Crystal record: Zn3Ga2O6 (R3m)

The starting structure is that of Zn3In2O6 (R3m), with In replaced by Ga.

Method
VASP relaxed the cell in PBE, with PBE PAW potentials (O, Zn, Ga_d), a 520 eV cutoff, Gaussian smearing of 0.02 eV. A copy was also relaxed with the machine-learned potential MACE-MPA-0.

Computing times, on virtual CPUs of a shared server
Method | k-points | One run
PBE (VASP) | 8×8×8 | 4.5 min on 2 CPUs
MACE-MPA-0 | n/a | under 1 s on 1 CPU
One run is the wall time to compute the 11-atom cell from scratch, at fixed geometry with those k-points, plus any analysis of its bands, orbitals and charges, which differs between methods.

Structure
The crystal is trigonal (R3m). Its primitive cell in fractional coordinates:
a, b, c = 3.239, 3.239, 14.163 Å; α, β, γ = 90°, 96.57°, 120°
O 0.8242 0.9121 0.7362
O 0.1705 0.0852 0.2557
O 0.3944 0.1972 0.5916
O 0.6314 0.8157 0.4471
O 0.6183 0.3091 0.9274
O 0.3763 0.6882 0.0645
Zn 0.5234 0.2617 0.7852
Zn 0.4712 0.7356 0.2068
Zn 0.2654 0.1327 0.3981
Ga 0.9973 0.9986 0.9959
Ga 0.7278 0.8639 0.5917

Zn has 4 O at 1.99 to 2.00 Å.

Stability
At 0 K, MACE-MPA-0 finds no imaginary vibration in a supercell of 44 atoms.

Properties
Property | PBE | MACE-MPA-0
Band gap (eV) | 0.88 | n/a
Formation energy (eV/atom) | −1.586 | −1.739
Volume per atom (Å³) | 11.60 | 11.60
Bulk modulus (GPa) | n/a | 151
Harmonic-mean electron mass (m_e) | 0.169 | n/a
Harmonic-mean hole mass (m_e) | 0.91 | n/a

In PBE the gap is direct; the valence edge is mainly O p and Zn d; the conduction edge is mainly Ga s, O s and Zn s.